Crystal record: AgZn2Ga (R3m)

The starting structure is a calculated one from the Alexandria database (agm005115842).

Structure relaxed by r2SCAN in our DFT code. Relaxed separately: PBEsol (our DFT code), the machine-learned potential MACE-MPA-0 and rMS-RPBEl (VASP).

Computing times, on virtual CPUs of a shared AMD EPYC server
Method | k-points | One run
r2SCAN (our DFT code) | 14×14×14 | 2.2 min on 1 CPU
r2SCAN (VASP) | 14×14×14 | not given
PBEsol (our DFT code) | 14×14×14 | 67 s on 1 CPU
rMS-RPBEl (VASP) | 14×14×14 | not given
r2SCAN+D4 (our DFT code) | 14×14×14 | 51 s on 1 CPU
HSE06 (our DFT code) | 13×13×13 | 34 s on 16 CPUs
HISS (our DFT code) | 13×13×13 | 75 s on 16 CPUs
MACE-MPA-0 | n/a | under 1 s on 1 CPU
One run is the wall time to compute the 4-atom cell from scratch, at fixed geometry with those k-points, plus any analysis of its bands, orbitals and charges, which differs between methods.

rMS-RPBEl is a regularised meta-GGA “made simple”, meant for molecules on metals. The density of states is a broadened average over interpolated bands, and can be 20% or more from the value at the Fermi level itself. A review of the runs doubts the density of states from HISS (our DFT code), as the k-mesh, or the interpolation on it, may be too coarse.

{"space_group": "R3m (No. 160, hexagonal axes)", "abc_angstrom": [2.919, 2.919, 25.744], "angles": [90, 90, 120], "sites": [["Zn", "3a", 0, 0, 0.7501], ["Zn", "3a", 0, 0, 0.5828], ["Ga", "3a", 0, 0, 0.1664], ["Ag", "3a", 0, 0, 0.0001]]}

Formation energy (eV/atom): r2SCAN gives 0.032, PBEsol gives −0.010, MACE-MPA-0 gives −0.007, rMS-RPBEl gives −0.013
Bulk modulus (GPa): PBEsol gives 89, MACE-MPA-0 gives 62
Density of states within 0.4 eV of E_F (states/eV per atom): r2SCAN gives 0.27, PBEsol gives 0.28, rMS-RPBEl gives 0.28
Shear modulus (GPa): MACE-MPA-0 gives 13

At 0 K, PBEsol finds no imaginary vibration at the zone centre. In r2SCAN it is unstable against its elements.